Relaxed structures from a DFT study of interstitial Ta in MoSe2 (P63/mmc)

They can include metastable forms and reference structures, such as a clean host or a free molecule. Learned potentials proposed many of the starting structures, and made any amorphous part.

A periodic cell (Mo18Se36Ta, charge +3, atomic moments summing to 1.7 μB), relaxed in r2SCAN+rVV10:
55
Lattice="9.916 0 0 4.958 8.5875 0 0 0 13.0926" pbc="T T T"
Se 4.936 0.949 1.566
Se 1.643 0.957 1.591
Se 8.261 0.953 1.559
Se 3.28 3.801 1.593
Se 6.605 3.845 1.554
Se 9.915 3.802 1.593
Se 4.976 6.664 1.581
Se 8.226 6.655 1.583
Se 11.553 6.661 1.568
Mo 3.294 1.894 3.245
Mo 6.593 1.889 3.204
Mo 9.896 1.891 3.242
Mo 4.936 4.749 3.239
Mo 8.255 4.748 3.246
Mo 11.553 4.764 3.248
Mo 9.91 7.625 3.212
Mo 13.193 7.628 3.208
Mo 6.598 7.637 3.253
Se 1.642 0.95 4.91
Se 4.966 0.938 4.883
Se 8.23 0.936 4.88
Se 3.297 3.809 4.907
Se 6.595 3.791 4.883
Se 9.904 3.804 4.906
Se 4.932 6.674 4.883
Se 8.265 6.674 4.888
Se 11.558 6.691 4.886
Se 3.307 1.929 8.073
Se 9.869 1.932 8.076
Se 11.537 4.835 8.079
Se 6.6 1.99 8.207
Se 4.984 4.822 8.195
Se 8.19 4.82 8.197
Se 6.584 7.638 8.194
Se 9.863 7.653 8.172
Se 13.231 7.651 8.178
Mo 1.633 1.069 9.745
Mo 3.252 3.831 9.722
Mo 9.924 3.827 9.729
Mo 4.931 0.994 9.807
Mo 8.264 0.99 9.814
Mo 11.547 6.72 9.8
Mo 6.59 3.887 9.928
Mo 4.939 6.697 9.891
Mo 8.249 6.708 9.887
Se 3.271 1.963 11.426
Se 9.907 1.966 11.442
Se 11.545 4.783 11.408
Se 6.577 7.883 11.441
Se 6.589 1.908 11.49
Se 9.927 7.688 11.484
Se 13.167 7.673 11.487
Se 4.724 4.657 11.576
Se 8.458 4.704 11.585
Ta 6.565 5.823 12.671

A periodic cell (Mo18Se36Ta, charge +1, atomic moments summing to 3.3 μB), relaxed in r2SCAN+rVV10:
55
Lattice="9.916 0 0 4.958 8.5875 0 0 0 13.0926" pbc="T T T"
Se 1.643 0.927 1.586
Se 4.933 0.925 1.579
Se 8.251 0.915 1.584
Se 3.28 3.805 1.603
Se 6.572 3.796 1.593
Se 9.915 3.798 1.589
Se 4.925 6.65 1.606
Se 11.568 6.645 1.608
Se 8.246 6.673 1.572
Mo 3.286 1.886 3.249
Mo 6.589 1.857 3.225
Mo 9.901 1.871 3.231
Mo 8.248 4.77 3.211
Mo 6.59 7.603 3.249
Mo 9.897 7.603 3.245
Mo 11.553 4.745 3.275
Mo 4.911 4.752 3.271
Mo 13.203 7.608 3.267
Se 1.642 0.927 4.902
Se 4.94 0.924 4.9
Se 8.257 0.965 4.92
Se 3.283 3.785 4.927
Se 6.615 3.783 4.863
Se 9.861 3.774 4.899
Se 4.946 6.664 4.928
Se 8.248 6.66 4.899
Se 11.549 6.661 4.923
Ta 8.047 3.051 6.859
Se 6.463 1.694 8.133
Se 9.922 1.818 8.13
Se 3.248 1.884 8.237
Se 4.921 4.758 8.183
Se 11.563 4.777 8.179
Se 8.305 5.023 8.198
Se 9.852 7.649 8.249
Se 13.18 7.579 8.177
Se 6.57 7.664 8.224
Mo 8.209 0.895 9.833
Mo 6.643 3.776 9.764
Mo 9.894 3.845 9.817
Mo 4.874 0.945 9.931
Mo 1.613 0.954 9.91
Mo 3.271 3.805 9.853
Mo 4.932 6.686 9.857
Mo 11.536 6.673 9.859
Mo 8.203 6.776 9.95
Se 6.594 1.917 11.488
Se 9.827 1.931 11.489
Se 4.981 4.734 11.459
Se 8.214 4.764 11.483
Se 11.521 4.753 11.501
Se 13.188 7.618 11.514
Se 3.24 1.933 11.564
Se 9.897 7.634 11.584
Se 6.521 7.653 11.579

A periodic cell (Mo18Se36Ta, charge +1, atomic moments summing to 3.4 μB), relaxed in r2SCAN+rVV10:
55
Lattice="9.916 0 0 4.958 8.5875 0 0 0 13.0926" pbc="T T T"
Se 1.676 0.974 1.586
Se 4.992 0.953 1.611
Se 8.268 0.961 1.61
Se 3.329 3.832 1.591
Se 6.623 3.817 1.606
Se 9.948 3.825 1.581
Se 4.961 6.698 1.601
Se 8.291 6.697 1.605
Se 11.58 6.711 1.612
Mo 9.933 1.918 3.249
Mo 8.296 4.764 3.233
Mo 6.618 7.658 3.238
Mo 3.328 1.916 3.252
Mo 6.621 1.906 3.278
Mo 4.966 4.785 3.253
Mo 11.587 4.784 3.251
Mo 9.932 7.646 3.287
Mo 13.228 7.645 3.273
Se 1.674 0.977 4.906
Se 4.969 0.971 4.934
Se 8.291 0.971 4.928
Se 3.319 3.826 4.908
Se 9.948 3.824 4.903
Se 6.643 3.864 4.92
Se 5.006 6.691 4.924
Se 8.242 6.663 4.917
Se 11.589 6.684 4.93
Ta 6.726 5.713 6.965
Se 6.629 1.839 8.131
Se 8.515 4.585 8.091
Se 4.807 4.652 8.072
Se 9.956 7.613 8.147
Se 13.205 7.619 8.13
Se 6.576 7.848 8.086
Se 3.307 1.898 8.218
Se 9.965 1.887 8.211
Se 11.6 4.713 8.222
Mo 6.654 3.788 9.731
Mo 8.262 6.624 9.734
Mo 4.966 6.668 9.748
Mo 4.98 0.932 9.818
Mo 8.292 0.927 9.823
Mo 11.597 6.653 9.82
Mo 1.681 0.987 9.919
Mo 10.002 3.748 9.927
Mo 3.301 3.774 9.912
Se 6.634 1.911 11.445
Se 8.257 4.75 11.44
Se 5.032 4.766 11.431
Se 6.632 7.562 11.435
Se 9.895 7.582 11.433
Se 13.265 7.593 11.457
Se 9.913 1.85 11.565
Se 3.368 1.866 11.556
Se 11.605 4.779 11.559

A periodic cell (Mo18Se36Ta, charge +1, atomic moments summing to 3.1 μB), relaxed in r2SCAN+rVV10:
55
Lattice="9.916 0 0 4.958 8.5875 0 0 0 13.0926" pbc="T T T"
Se 1.686 0.936 1.508
Se 4.925 0.929 1.508
Se 8.263 0.943 1.49
Se 6.608 3.844 1.511
Se 9.923 3.842 1.513
Se 4.991 6.646 1.506
Se 11.535 6.645 1.507
Se 3.307 3.811 1.556
Se 8.261 6.669 1.56
Mo 6.545 1.931 3.115
Mo 9.973 1.929 3.117
Mo 13.22 7.542 3.111
Mo 3.304 1.888 3.197
Mo 8.261 4.745 3.198
Mo 4.968 4.766 3.199
Mo 11.557 4.765 3.201
Mo 6.594 7.632 3.197
Mo 9.923 7.628 3.199
Se 8.262 0.931 4.575
Se 1.64 0.962 4.846
Se 4.974 0.958 4.847
Se 4.944 6.677 4.85
Se 11.586 6.681 4.848
Se 3.31 3.811 4.858
Se 6.611 3.792 4.851
Se 9.918 3.791 4.85
Se 8.262 6.674 4.855
Ta 8.269 0.921 6.997
Se 3.311 1.859 8.315
Se 6.487 1.937 8.298
Se 10.045 1.936 8.304
Se 4.969 4.732 8.304
Se 8.268 4.729 8.304
Se 11.565 4.731 8.315
Se 6.615 7.593 8.304
Se 9.91 7.592 8.306
Se 13.224 7.5 8.361
Mo 1.684 0.901 9.987
Mo 4.946 0.901 9.983
Mo 8.272 0.911 10.008
Mo 3.319 3.783 9.96
Mo 6.624 3.817 9.994
Mo 9.916 3.817 9.998
Mo 5.002 6.629 9.987
Mo 8.267 6.64 9.957
Mo 11.537 6.635 9.982
Se 3.314 1.88 11.639
Se 6.616 1.875 11.624
Se 9.922 1.873 11.627
Se 4.957 4.727 11.641
Se 11.586 4.732 11.638
Se 8.268 4.752 11.644
Se 6.63 7.586 11.639
Se 9.9 7.586 11.639
Se 13.226 7.579 11.626

A periodic cell (Mo18Se36Ta, charge -1), relaxed in r2SCAN+rVV10:
55
Lattice="9.916 0 0 4.958 8.5875 0 0 0 13.0926" pbc="T T T"
Se 6.059 4.436 0.715
Se 8.608 0.67 1.325
Se 9.847 3.776 1.601
Se 1.703 0.958 1.712
Ta 7.315 2.729 1.69
Se 3.236 3.825 1.723
Se 11.495 6.732 1.729
Se 5.065 1.075 1.83
Se 8.242 6.629 1.781
Se 4.895 6.718 1.76
Mo 9.9 1.886 3.32
Mo 4.974 4.741 3.329
Mo 11.48 4.781 3.348
Mo 3.268 1.925 3.407
Mo 8.28 4.665 3.438
Mo 6.567 7.631 3.371
Mo 9.857 7.67 3.422
Mo 13.176 7.681 3.369
Mo 6.485 1.898 3.83
Se 1.587 0.95 5.022
Se 9.922 3.773 5.035
Se 3.273 3.877 4.995
Se 4.896 6.656 4.98
Se 8.199 6.667 5.043
Se 11.516 6.683 5.02
Se 8.33 0.931 5.106
Se 4.719 0.875 5.209
Se 6.576 3.938 5.153
Se 3.295 1.888 8.093
Se 6.605 1.906 8.105
Se 9.914 1.904 8.11
Se 4.933 4.773 8.07
Se 8.258 4.776 8.097
Se 11.538 4.78 8.071
Se 6.617 7.638 8.086
Se 9.913 7.638 8.113
Se 13.196 7.65 8.086
Mo 3.259 3.806 9.707
Mo 6.6 3.826 9.739
Mo 9.913 3.823 9.747
Mo 4.943 6.709 9.711
Mo 1.656 0.947 9.761
Mo 4.956 0.964 9.766
Mo 8.26 0.958 9.762
Mo 8.257 6.686 9.759
Mo 11.563 6.677 9.755
Se 4.871 4.791 11.282
Se 3.296 1.915 11.418
Se 6.615 1.926 11.418
Se 9.921 1.911 11.412
Se 8.261 4.772 11.396
Se 11.558 4.765 11.412
Se 6.595 7.622 11.419
Se 9.912 7.633 11.425
Se 13.213 7.625 11.401

A periodic cell (Mo18Se36Ta, charge -1), relaxed in r2SCAN+rVV10:
55
Lattice="9.916 0 0 4.958 8.5875 0 0 0 13.0926" pbc="T T T"
Se 1.449 1.59 1.09
Se 3.243 4.056 1.461
Se 4.665 0.865 1.595
Se 8.05 0.986 1.596
Se 9.838 3.849 1.606
Se 8.399 6.343 1.64
Se 11.533 6.703 1.613
Se 5.05 6.885 1.725
Se 6.481 3.908 1.797
Mo 7.273 8.361 2.325
Mo 3.128 2.219 3.139
Mo 9.817 1.877 3.155
Mo 6.406 1.908 3.281
Mo 4.62 4.814 3.349
Mo 11.531 4.761 3.283
Mo 9.884 7.497 3.318
Mo 13.096 7.706 3.307
Mo 8.403 4.58 3.449
Ta 6.636 6.546 3.919
Se 1.651 0.703 4.548
Se 4.711 0.97 4.853
Se 8.129 1.024 4.891
Se 6.434 3.851 4.945
Se 10.016 3.556 5.006
Se 11.533 6.687 4.976
Se 3.144 3.802 5.056
Se 4.577 6.662 5.244
Se 8.62 6.377 5.325
Se 3.293 1.9 8.165
Se 6.591 1.901 8.151
Se 9.908 1.884 8.161
Se 8.245 4.745 8.167
Se 4.952 4.769 8.165
Se 11.56 4.769 8.162
Se 6.607 7.631 8.165
Se 9.916 7.635 8.173
Se 13.205 7.633 8.175
Mo 1.648 0.95 9.83
Mo 8.237 0.95 9.816
Mo 4.955 0.952 9.823
Mo 3.299 3.82 9.819
Mo 6.598 3.805 9.823
Mo 9.908 3.81 9.808
Mo 4.955 6.68 9.821
Mo 8.262 6.668 9.816
Mo 11.562 6.674 9.828
Se 9.874 1.901 11.448
Se 3.31 1.911 11.47
Se 6.594 1.905 11.491
Se 4.952 4.771 11.479
Se 8.251 4.755 11.471
Se 11.552 4.76 11.475
Se 6.611 7.62 11.482
Se 9.906 7.622 11.483
Se 13.215 7.626 11.486

A periodic cell (Mo38Se76Ta, charge +5), relaxed in r2SCAN+rVV10:
115
Lattice="-11.5687 -8.5875 0 -13.2214 5.725 0 -6.6107 0 -13.0926" pbc="T T T"
Ta -26.441 0.002 -12.857
Se -15.048 -4.682 -11.577
Se -26.449 -2.105 -11.58
Se -24.623 1.045 -11.573
Se -16.589 -7.67 -11.538
Se -24.771 -4.852 -11.504
Se -21.5 -4.791 -11.486
Se -18.263 -4.764 -11.504
Se -23.089 -1.95 -11.538
Se -19.842 -1.909 -11.485
Se -16.58 -1.858 -11.501
Se -13.224 -1.851 -11.537
Se -9.87 -1.856 -11.503
Se -18.185 0.947 -11.477
Se -14.885 0.94 -11.485
Se -11.559 0.945 -11.485
Se -21.415 0.959 -11.5
Se -8.275 0.961 -11.485
Se -16.56 3.739 -11.501
Se -19.83 3.808 -11.484
Mo -14.888 -6.69 -9.961
Mo -13.227 -3.817 -9.962
Mo -24.789 -0.967 -9.962
Mo -26.448 -3.898 -9.863
Mo -16.599 -3.787 -9.862
Mo -23.076 1.94 -9.859
Mo -18.183 -6.67 -9.844
Mo -23.159 -3.831 -9.845
Mo -19.866 -3.815 -9.821
Mo -14.887 -0.974 -9.843
Mo -11.561 -0.971 -9.844
Mo -21.498 -0.95 -9.843
Mo -18.203 -0.949 -9.814
Mo -8.247 -0.942 -9.82
Mo -19.818 1.909 -9.813
Mo -16.535 1.88 -9.813
Mo -13.221 1.873 -9.822
Mo -9.922 1.901 -9.815
Mo -18.171 4.764 -9.843
Se -14.868 -4.785 -8.283
Se -11.587 -4.786 -8.282
Se -26.449 -1.902 -8.283
Se -16.488 -7.611 -8.222
Se -21.516 -4.771 -8.16
Se -18.194 -4.764 -8.17
Se -13.224 -1.969 -8.222
Se -23.191 -1.893 -8.223
Se -19.866 -1.906 -8.158
Se -16.542 -1.922 -8.167
Se -9.905 -1.914 -8.168
Se -14.874 0.917 -8.159
Se -11.569 0.922 -8.16
Se -21.489 0.956 -8.165
Se -8.25 0.965 -8.16
Se -19.815 3.829 -8.158
Se -16.523 3.805 -8.167
Se -13.236 3.795 -8.171
Se -18.185 0.946 -8.138
Se -18.168 -6.658 -4.934
Se -14.865 -6.671 -4.94
Se -11.558 -6.686 -4.926
Se -23.145 -3.8 -4.926
Se -19.825 -3.79 -4.919
Se -16.507 -3.798 -4.925
Se -13.202 -3.818 -4.934
Se -9.892 -3.819 -4.919
Se -14.866 -0.964 -4.925
Se -11.551 -0.952 -4.938
Se -21.48 -0.948 -4.878
Se -18.169 -0.948 -4.877
Se -8.239 -0.939 -4.924
Se -4.965 -0.943 -4.924
Se -19.823 1.918 -4.876
Se -16.535 1.905 -4.917
Se -13.223 1.908 -4.937
Se -9.909 1.927 -4.938
Se -14.879 4.774 -4.934
Mo -13.223 -7.63 -3.271
Mo -21.486 -4.755 -3.27
Mo -18.165 -4.753 -3.267
Mo -14.857 -4.769 -3.271
Mo -11.555 -4.775 -3.266
Mo -13.198 -1.909 -3.272
Mo -9.896 -1.898 -3.269
Mo -14.869 0.949 -3.268
Mo -11.561 0.961 -3.282
Mo -8.256 0.978 -3.272
Mo -4.948 0.973 -3.271
Mo -16.531 3.824 -3.266
Mo -13.227 3.815 -3.273
Mo -8.272 -4.754 -3.229
Mo -23.156 -1.916 -3.242
Mo -19.825 -1.92 -3.23
Mo -16.494 -1.915 -3.241
Mo -6.603 -1.873 -3.24
Mo -18.156 0.97 -3.227
Se -14.866 -6.671 -1.612
Se -11.595 -6.677 -1.602
Se -23.155 -3.84 -1.606
Se -19.827 -3.842 -1.599
Se -16.497 -3.836 -1.603
Se -13.207 -3.815 -1.612
Se -9.935 -3.791 -1.598
Se -21.498 -0.96 -1.552
Se -14.828 -0.954 -1.604
Se -11.552 -0.94 -1.618
Se -8.269 -0.91 -1.605
Se -4.938 -0.915 -1.602
Se -16.489 1.929 -1.597
Se -13.211 1.905 -1.618
Se -9.918 1.92 -1.619
Se -6.601 1.925 -1.613
Se -14.874 4.776 -1.612
Se -6.604 -3.788 -1.546
Se -18.154 -0.96 -1.548

A periodic cell (Mo18Se36Ta, atomic moments summing to 0.8 μB), relaxed in r2SCAN+rVV10:
55
Lattice="9.916 0 0 4.958 8.5875 0 0 0 13.0926" pbc="T T T"
Ta 6.376 8.07 0.741
Se 1.802 1.719 1.266
Se 8.286 6.702 1.548
Se 8.286 0.905 1.601
Se 4.992 0.975 1.646
Se 11.542 6.673 1.643
Se 6.622 3.812 1.669
Se 3.41 3.927 1.712
Se 9.851 3.907 1.67
Se 4.773 6.531 1.669
Mo 9.935 1.905 3.213
Mo 6.65 1.89 3.301
Mo 3.348 1.963 3.284
Mo 11.563 4.788 3.314
Mo 6.58 7.423 3.346
Mo 9.907 7.644 3.289
Mo 13.165 7.604 3.329
Mo 5.021 4.711 3.438
Mo 8.215 4.754 3.373
Se 1.667 0.876 4.814
Se 8.33 0.943 4.925
Se 4.97 0.95 4.948
Se 9.926 3.752 4.94
Se 6.664 3.739 5.044
Se 3.283 3.792 5.008
Se 4.911 6.651 5.046
Se 8.306 6.658 5
Se 11.525 6.674 4.983
Se 3.274 1.884 8.096
Se 6.59 1.889 8.113
Se 9.89 1.881 8.108
Se 4.927 4.739 8.087
Se 8.246 4.732 8.094
Se 11.532 4.752 8.108
Se 6.589 7.612 8.118
Se 9.901 7.617 8.091
Se 13.179 7.618 8.096
Mo 4.901 6.64 9.734
Mo 8.282 6.636 9.741
Mo 4.934 0.93 9.756
Mo 8.244 0.926 9.769
Mo 1.634 0.958 9.77
Mo 3.282 3.8 9.752
Mo 6.586 3.809 9.762
Mo 9.888 3.79 9.764
Mo 11.541 6.668 9.767
Se 3.299 1.899 11.403
Se 6.58 1.892 11.421
Se 9.875 1.882 11.429
Se 8.245 4.741 11.422
Se 11.541 4.75 11.422
Se 4.92 4.753 11.413
Se 6.6 7.564 11.36
Se 9.888 7.612 11.423
Se 13.199 7.603 11.426

A periodic cell (Mo18Se36Ta, charge +4, atomic moments summing to 0.8 μB), relaxed in r2SCAN+rVV10:
55
Lattice="9.916 0 0 4.958 8.5875 0 0 0 13.0926" pbc="T T T"
Se 4.974 0.951 1.636
Se 8.283 0.957 1.621
Se 3.323 3.796 1.628
Se 6.634 3.805 1.616
Se 9.921 3.801 1.621
Se 4.999 6.681 1.632
Se 8.274 6.662 1.64
Se 11.598 6.661 1.61
Se 1.668 0.945 1.656
Mo 3.319 1.913 3.305
Mo 6.639 1.91 3.288
Mo 9.909 1.911 3.297
Mo 8.273 4.727 3.292
Mo 4.981 4.754 3.283
Mo 11.575 4.751 3.282
Mo 6.62 7.614 3.317
Mo 9.962 7.601 3.263
Mo 13.239 7.625 3.278
Se 5.021 0.932 4.932
Se 8.274 0.943 4.942
Se 3.326 3.83 4.945
Se 8.332 6.616 4.939
Se 4.96 6.659 4.944
Se 11.609 6.66 4.936
Se 1.626 0.986 4.974
Se 6.622 3.805 4.951
Se 9.934 3.81 4.96
Ta 8.26 8.542 6.605
Se 3.299 1.949 8.233
Se 6.659 1.916 8.238
Se 9.922 1.919 8.244
Se 8.289 4.744 8.234
Se 4.99 4.768 8.233
Se 11.595 4.758 8.222
Se 10.011 7.593 8.195
Se 13.26 7.632 8.243
Se 6.57 7.65 8.266
Mo 1.654 0.984 9.924
Mo 5.003 0.96 9.868
Mo 8.296 0.952 9.907
Mo 3.341 3.839 9.889
Mo 6.634 3.821 9.899
Mo 9.952 3.823 9.9
Mo 4.971 6.659 9.9
Mo 8.303 6.668 9.866
Mo 11.62 6.664 9.883
Se 3.347 1.911 11.545
Se 6.645 7.625 11.544
Se 9.949 7.629 11.525
Se 6.621 1.897 11.552
Se 9.933 1.917 11.578
Se 4.978 4.764 11.569
Se 8.292 4.787 11.55
Se 11.61 4.773 11.559
Se 13.244 7.618 11.565

A periodic cell (Mo38Se76Ta, charge +4, atomic moments summing to 0.8 μB), relaxed in r2SCAN+rVV10:
115
Lattice="-11.5687 -8.5875 0 -13.2214 5.725 0 -6.6107 0 -13.0926" pbc="T T T"
Se -24.783 -4.781 -11.512
Se -21.487 -4.774 -11.503
Se -18.188 -4.785 -11.488
Se -14.873 -4.804 -11.472
Se -26.439 -1.904 -11.462
Se -23.132 -1.897 -11.501
Se -19.831 -1.913 -11.504
Se -16.527 -1.934 -11.494
Se -13.216 -1.928 -11.5
Se -9.9 -1.905 -11.495
Se -18.176 0.937 -11.493
Se -14.885 0.929 -11.5
Se -11.571 0.944 -11.508
Se -24.773 0.954 -11.496
Se -21.471 0.961 -11.495
Se -8.264 0.957 -11.487
Se -19.806 3.827 -11.465
Se -16.535 3.802 -11.456
Se -16.528 -7.641 -11.429
Mo -18.217 -6.663 -9.806
Mo -14.867 -6.673 -9.782
Mo -26.402 -3.844 -9.843
Mo -23.136 -3.817 -9.845
Mo -19.841 -3.815 -9.836
Mo -16.532 -3.833 -9.825
Mo -13.21 -3.829 -9.83
Mo -21.473 -0.954 -9.839
Mo -18.18 -0.972 -9.835
Mo -14.869 -0.98 -9.838
Mo -11.565 -0.961 -9.843
Mo -24.754 -0.934 -9.825
Mo -8.259 -0.948 -9.821
Mo -23.124 1.915 -9.832
Mo -19.82 1.9 -9.824
Mo -16.529 1.855 -9.822
Mo -13.225 1.895 -9.847
Mo -9.929 1.908 -9.837
Mo -18.184 4.757 -9.77
Se -21.494 -4.769 -8.179
Se -18.207 -4.74 -8.161
Se -14.865 -4.744 -8.155
Se -11.542 -4.748 -8.167
Se -26.362 -1.925 -8.163
Se -23.1 -1.91 -8.178
Se -19.834 -1.913 -8.175
Se -16.526 -1.922 -8.173
Se -13.21 -1.917 -8.178
Se -9.919 -1.904 -8.172
Se -21.479 0.948 -8.172
Se -18.189 0.912 -8.164
Se -14.854 0.907 -8.178
Se -11.58 0.943 -8.183
Se -8.311 0.958 -8.16
Se -16.464 3.739 -8.163
Se -19.859 3.791 -8.15
Se -13.186 3.789 -8.179
Se -16.592 -7.589 -8.12
Ta -16.532 5.701 -6.534
Se -14.784 4.736 -4.971
Se -11.536 -6.652 -4.94
Se -18.21 -6.648 -4.912
Se -14.922 -6.606 -4.933
Se -23.079 -3.819 -4.929
Se -19.815 -3.804 -4.907
Se -16.54 -3.771 -4.913
Se -13.207 -3.775 -4.926
Se -9.918 -3.81 -4.916
Se -21.477 -0.958 -4.917
Se -8.3 -0.951 -4.912
Se -18.185 -0.946 -4.914
Se -14.869 -0.942 -4.92
Se -11.562 -0.95 -4.915
Se -5.055 -0.933 -4.924
Se -19.856 1.884 -4.925
Se -16.53 1.879 -4.94
Se -13.186 1.878 -4.931
Se -9.901 1.908 -4.91
Mo -13.209 -7.616 -3.316
Mo -21.464 -4.769 -3.251
Mo -11.575 -4.762 -3.265
Mo -8.271 -4.777 -3.257
Mo -14.867 -4.72 -3.268
Mo -23.136 -1.914 -3.267
Mo -16.526 -1.883 -3.254
Mo -13.216 -1.89 -3.256
Mo -6.647 -1.931 -3.266
Mo -18.186 0.968 -3.264
Mo -14.863 0.971 -3.27
Mo -11.555 0.953 -3.254
Mo -16.527 3.817 -3.322
Mo -13.175 3.802 -3.284
Mo -18.17 -4.756 -3.243
Mo -19.829 -1.901 -3.247
Mo -9.924 -1.907 -3.249
Mo -8.259 0.955 -3.244
Mo -4.992 0.986 -3.249
Se -14.869 4.778 -1.665
Se -14.86 -6.665 -1.632
Se -11.588 -6.688 -1.623
Se -23.13 -3.819 -1.6
Se -19.823 -3.805 -1.581
Se -16.509 -3.791 -1.591
Se -13.221 -3.799 -1.597
Se -9.925 -3.823 -1.594
Se -6.62 -3.818 -1.594
Se -21.495 -0.957 -1.594
Se -8.264 -0.965 -1.588
Se -4.954 -0.958 -1.634
Se -18.177 -0.932 -1.592
Se -14.869 -0.927 -1.597
Se -11.566 -0.948 -1.586
Se -16.522 1.948 -1.627
Se -13.209 1.922 -1.603
Se -9.908 1.911 -1.586
Se -6.61 1.92 -1.578

A periodic cell (Mo18Se36Ta, atomic moments summing to 0.8 μB), relaxed in r2SCAN+rVV10:
55
Lattice="9.916 0 0 4.958 8.5875 0 0 0 13.0926" pbc="T T T"
Se 8.336 0.929 1.497
Se 6.625 3.896 1.498
Se 10.025 3.881 1.475
Se 1.723 0.983 1.575
Se 3.347 3.8 1.613
Se 4.971 6.685 1.557
Se 8.323 6.73 1.579
Se 11.572 6.728 1.617
Se 5.035 1.001 1.707
Mo 9.916 2.017 3.122
Mo 8.356 4.715 3.122
Mo 6.801 2.019 3.155
Mo 4.968 4.807 3.233
Mo 11.592 4.785 3.249
Mo 6.585 7.62 3.213
Mo 13.262 7.623 3.232
Mo 3.315 1.902 3.308
Mo 9.918 7.646 3.314
Se 1.519 1 4.827
Se 8.233 6.543 4.824
Se 8.383 0.93 4.915
Se 3.334 3.835 4.917
Se 9.935 3.832 4.892
Se 6.646 3.931 4.919
Se 4.977 6.69 4.907
Se 11.601 6.697 4.92
Se 4.222 0.531 5.369
Ta 6.219 1.677 5.745
Se 3.295 1.922 8.214
Se 9.925 1.907 8.207
Se 4.964 4.778 8.2
Se 8.267 4.779 8.207
Se 11.575 4.775 8.198
Se 6.611 7.632 8.202
Se 9.921 7.618 8.213
Se 13.231 7.636 8.197
Se 6.647 1.928 8.252
Mo 4.946 0.949 9.857
Mo 8.307 0.94 9.882
Mo 1.658 0.961 9.864
Mo 3.318 3.824 9.862
Mo 9.924 3.823 9.861
Mo 6.618 3.864 9.881
Mo 4.959 6.681 9.862
Mo 8.272 6.683 9.866
Mo 11.58 6.691 9.86
Se 3.311 1.909 11.522
Se 6.615 1.91 11.504
Se 9.933 1.917 11.531
Se 4.954 4.781 11.53
Se 8.278 4.779 11.531
Se 11.578 4.777 11.514
Se 6.61 7.632 11.52
Se 9.92 7.638 11.523
Se 13.227 7.624 11.529

A periodic cell (Mo18Se36Ta, charge +4, net moment 1 μB), relaxed in HSE06:
55
Lattice="9.916 0 0 4.958 8.5875 0 0 0 13.0926" pbc="T T T"
Se 1.716 0.907 1.644
Se 4.945 0.921 1.64
Se 8.201 0.975 1.594
Se 3.295 3.787 1.63
Se 6.608 3.792 1.621
Se 9.915 3.812 1.629
Se 5.012 6.599 1.628
Se 8.287 6.635 1.643
Se 11.543 6.638 1.632
Mo 9.91 1.884 3.234
Mo 13.214 7.597 3.223
Mo 3.314 1.892 3.27
Mo 6.582 1.889 3.258
Mo 4.947 4.711 3.26
Mo 8.252 4.728 3.276
Mo 11.568 4.733 3.273
Mo 6.638 7.576 3.289
Mo 9.912 7.603 3.283
Se 1.646 0.928 4.895
Se 4.958 0.938 4.919
Se 8.262 0.921 4.87
Se 3.307 3.789 4.92
Se 6.594 3.779 4.915
Se 9.914 3.765 4.901
Se 4.946 6.644 4.889
Se 8.273 6.636 4.93
Se 11.596 6.662 4.899
Se 6.601 1.915 8.149
Se 3.279 1.89 8.178
Se 9.928 1.907 8.189
Se 4.96 4.786 8.178
Se 8.28 4.773 8.164
Se 11.565 4.762 8.159
Se 6.612 7.63 8.208
Se 9.915 7.612 8.161
Se 13.227 7.623 8.184
Mo 4.961 0.948 9.796
Mo 8.236 0.975 9.789
Mo 3.306 3.818 9.805
Mo 6.622 3.823 9.802
Mo 9.927 3.839 9.819
Mo 4.964 6.667 9.843
Mo 8.29 6.663 9.822
Mo 11.56 6.659 9.809
Mo 1.66 0.955 9.853
Se 3.33 1.913 11.446
Se 6.587 1.916 11.435
Se 4.959 4.739 11.45
Se 11.578 4.764 11.449
Se 9.928 7.63 11.439
Se 13.159 7.644 11.434
Se 9.864 1.948 11.452
Se 8.265 4.759 11.458
Se 6.669 7.58 11.485
Ta 4.954 8.568 13.091

A periodic cell (Mo18Se36Ta, charge +3, net moment 2 μB), relaxed in HSE06:
55
Lattice="9.916 0 0 4.958 8.5875 0 0 0 13.0926" pbc="T T T"
Se 1.682 0.933 1.702
Se 4.956 0.919 1.67
Se 8.231 0.947 1.688
Se 3.302 3.785 1.666
Se 6.614 3.787 1.656
Se 9.917 3.797 1.671
Se 4.968 6.616 1.686
Se 8.276 6.641 1.675
Se 11.561 6.643 1.674
Mo 3.323 1.886 3.304
Mo 6.586 1.888 3.301
Mo 9.91 1.894 3.318
Mo 4.956 4.712 3.297
Mo 8.257 4.731 3.308
Mo 11.568 4.734 3.309
Mo 6.627 7.583 3.324
Mo 9.914 7.599 3.312
Mo 13.204 7.589 3.314
Se 1.663 0.928 4.941
Se 4.96 0.931 4.949
Se 8.252 0.928 4.938
Se 3.314 3.784 4.947
Se 6.601 3.78 4.947
Se 9.915 3.787 4.95
Se 4.957 6.633 4.94
Se 8.268 6.641 4.954
Se 11.573 6.647 4.95
Se 3.302 1.905 8.128
Se 6.606 1.911 8.125
Se 9.917 1.918 8.139
Se 4.959 4.764 8.129
Se 8.272 4.771 8.133
Se 11.558 4.767 8.132
Se 6.622 7.623 8.141
Se 9.912 7.62 8.13
Se 13.21 7.623 8.138
Mo 1.67 0.962 9.764
Mo 4.96 0.952 9.766
Mo 8.248 0.969 9.754
Mo 3.306 3.818 9.769
Mo 6.617 3.82 9.771
Mo 9.917 3.839 9.782
Mo 4.964 6.658 9.76
Mo 8.287 6.663 9.779
Mo 11.55 6.664 9.775
Se 3.313 1.909 11.404
Se 6.598 1.91 11.404
Se 9.908 1.932 11.393
Se 4.957 4.755 11.407
Se 8.259 4.763 11.424
Se 11.571 4.766 11.413
Se 6.641 7.608 11.391
Se 9.917 7.632 11.409
Se 13.191 7.618 11.375
Ta 4.954 8.567 13.088
